Computed properties of PdPbSe (Pca21)

This crystal was built from PdSnS (Pca21) by replacing Sn by Pb, then replacing S by Se.

Method
Structure relaxed by r2SCAN in the program VASP. Also run on that structure: the hybrid HSE06 (VASP). Relaxed separately: PBEsol (VASP) and the machine-learned potential MACE-MPA-0.

Computing times, on virtual CPUs of a shared Intel Xeon server
Method | k-points | One run
r2SCAN (VASP) | 5×5×5 | not given
r2SCAN (GPAW) | 5×5×5 | 16 min on 8 CPUs
PBEsol (VASP) | 5×5×5 | not given
MS2 (VASP) | 5×5×5 | not given
rMS-RPBEl (VASP) | 5×5×5 | not given
HSE06 (VASP) | 6×6×6 | not given
MACE-MPA-0 | n/a | under 1 s on 1 CPU
PBEsol+DMFT (w2dynamics) | 6×6×6 | not given
One run is the wall time to compute the 12-atom cell from scratch, at fixed geometry with those k-points, plus any analysis of its bands, orbitals and charges, which differs between methods. HSE06 (VASP) takes its exact exchange from every second k-point along each axis. DMFT's k-points and times are for primitive cells, which can have fewer atoms, and one run covers its bands and all the iterations of its loop.

HSE06 tends to make a metal's bands too wide and its moments too large, so a GGA is often nearer to measurement. The density of states is a broadened average over interpolated bands, and can be 20% or more from the value at the Fermi level itself.

Structure
The crystal is orthorhombic (Pca21). Its primitive cell in fractional coordinates:
a, b, c = 6.499, 6.344, 6.527 Å; α, β, γ = 90°, 90°, 90°
Se 0.1276 0.8696 0.6373
Se 0.8724 0.1304 0.1373
Se 0.3724 0.8696 0.1373
Se 0.6276 0.1304 0.6373
Pd 0.015 0.7692 0.0019
Pd 0.985 0.2308 0.5019
Pd 0.485 0.7692 0.5019
Pd 0.515 0.2308 0.0019
Pb 0.1304 0.3637 0.8761
Pb 0.8696 0.6363 0.3761
Pb 0.3696 0.3637 0.3761
Pb 0.6304 0.6363 0.8761

Stability
At 0 K, MACE-MPA-0 finds no imaginary vibration at the zone centre.

Properties
Property | r2SCAN | HSE06 | PBEsol | MACE-MPA-0
Formation energy (eV/atom) | −0.426 | n/a | −0.369 | −0.349
Volume per atom (Å³) | 22.42 | n/a | 21.73 | 23.25
Bulk modulus (GPa) | n/a | n/a | n/a | 59
Density of states within 0.4 eV of E_F (states/eV per atom) | 0.30 | 0.21 | 0.33 | n/a

It has no band gap in r2SCAN, and the states at the Fermi level are mainly Pd d and Se p. It has none in HSE06 either. Dynamical mean-field theory (PBEsol+DMFT in w2dynamics; U = 5.1 eV and J = 0.7 eV on Pd d; a static U of 3 eV on Se p) describes the paramagnet at 600 K. Such results depend on U and J, and some true Mott insulators stay metals. The paramagnet is a Fermi liquid. It has a mass enhancement of 1.0 and no large unscreened d moment.